In2SbAl2P5 (I-4m2)

This crystal was modelled from In2GaAl2P5 (I-4m2; itself made from InP by substitution) by replacing Ga by Sb.

The geometry is from r2SCAN (our DFT code, 500 eV cutoff) under symmetry constraints. Values from PBEsol (our DFT code) and the machine-learned potential MACE-MPA-0 follow a separate relaxation.

Computing times, on virtual CPUs of a shared AMD EPYC server
Method | k-points | One run
r2SCAN (our DFT code) | 7×7×7 | 91 s on 1 CPU
r2SCAN (VASP) | 7×7×7 | not given
PBEsol (our DFT code) | 7×7×7 | 62 s on 1 CPU
r2SCAN+SOC (our DFT code) | 7×7×7 | 1.9 min on 2 CPUs
rMGGAC (VASP) | 7×7×7 | not given
HSE06 (our DFT code) | 7×7×7 | 63 s on 8 CPUs
MACE-MPA-0 | n/a | under 1 s on 1 CPU
One run is the wall time to compute the 10-atom cell from scratch, at fixed geometry with those k-points, plus any analysis of its bands, orbitals and charges, which differs between methods.

A machine-learned potential finds that this structure, once disturbed, distorts and gains at least 54 meV per atom. The formation energy's elemental references include orthorhombic P.

Property | Method and value
Formation energy (eV/atom) | r2SCAN gives −0.265, PBEsol gives −0.144, MACE-MPA-0 gives −0.247
Volume per atom (Å³) | r2SCAN gives 24.56, PBEsol gives 24.21, MACE-MPA-0 gives 24.55
Highest TO phonon at Γ (cm⁻¹) | PBEsol gives 413, MACE-MPA-0 gives 400

It has no band gap in r2SCAN.

At 0 K, PBEsol finds it unstable, with imaginary vibration at the zone centre (down to 50i cm⁻¹).

Tetragonal, I-4m2 (No. 119), with a = 4.051 Å, c = 29.936 Å
Al 4e (0, 0, 0.2064)
P 4f (0, 1/2, 0.1636), 4f (1/2, 0, 0.0606), 2d (1/2, 0, 1/4)
Sb 2a (0, 0, 0)
In 4e (0, 0, 0.3881)

Al has 4 P at 2.40 to 2.41 Å; In has 4 P at 2.54 to 2.55 Å; Sb has 4 P at 2.72 Å.